Crystal record: In4SiCS2 (I-42m)

In4SiCS2 was built from Al2CS (P-4m2) by replacing Al by In, then replacing 50% of the C by Si in an ordered pattern.

Method
Our DFT code relaxed the cell in HSE06, with our DFT code's soft PAW datasets, plane waves to 420 eV, Gaussian smearing of 0.02 eV. A copy was also relaxed with r2SCAN (our DFT code), the hybrid PBE0+SOC (our DFT code) and the machine-learned potential PET-OMAD-S+D3(BJ).

Computing times, on virtual CPUs of a shared AMD EPYC server
Method | k-points | One run
HSE06 (our DFT code) | 5×5×5 | 2 min on 2 CPUs
r2SCAN (our DFT code) | 5×5×5 | 42 s on 1 CPU
MS2 (GPAW) | 5×5×5 | not given
MS1 (VASP) | 5×5×5 | not given
PBE0+SOC (our DFT code) | 3×3×3 | 3.3 min on 2 CPUs
PET-OMAD-S+D3(BJ) | n/a | under 1 s on 1 CPU
One run is the wall time to compute the 8-atom cell from scratch, at fixed geometry with those k-points, plus any analysis of its bands, orbitals and charges, which differs between methods. Semilocal runs correct the energies, forces and stresses of PBE0+SOC (our DFT code) for a coarse k-mesh, and a single run's time leaves them out.

The formation energy's elemental references include diamond-cubic C and the S8 molecule. PBE0 is a global hybrid on PBE. PBE0 typically makes a semiconductor's gap 0.5 eV too wide.

Properties
Property | HSE06 | r2SCAN | PBE0+SOC | PET-OMAD-S+D3(BJ)
Band gap (eV) | 1.22 | 0.86 | 1.85 | n/a
Formation energy (eV/atom) | −0.038 | −0.125 | n/a | 0.023
Volume per atom (Å³) | 23.72 | 23.80 | 23.64 | 22.87
Bulk modulus (GPa) | 69 | 69 | 71 | 68
Harmonic-mean electron mass (m_e) | n/a | 0.093 | n/a | n/a
Harmonic-mean hole mass (m_e) | n/a | 0.69 | n/a | n/a

In HSE06 the gap is nearly direct in this ordered cell.

Stability
At 0 K, PBEsol in our DFT code finds no imaginary vibration at the zone centre.

Structure
data_In4SiCS2
_symmetry_space_group_name_H-M 'I-42m'
_symmetry_Int_Tables_number 121
_cell_length_a 5.801
_cell_length_b 5.801
_cell_length_c 11.278
_cell_angle_alpha 90
_cell_angle_beta 90
_cell_angle_gamma 90
loop_
_atom_site_label
_atom_site_fract_x
_atom_site_fract_y
_atom_site_fract_z
Si1 0 0 0
C1 0 0 0.5
In1 0.2757 0.2757 0.1051
S1 0 0.5 0.25

In has 1 C at 2.19, 2 S at 2.63 and 1 Si at 2.55 Å.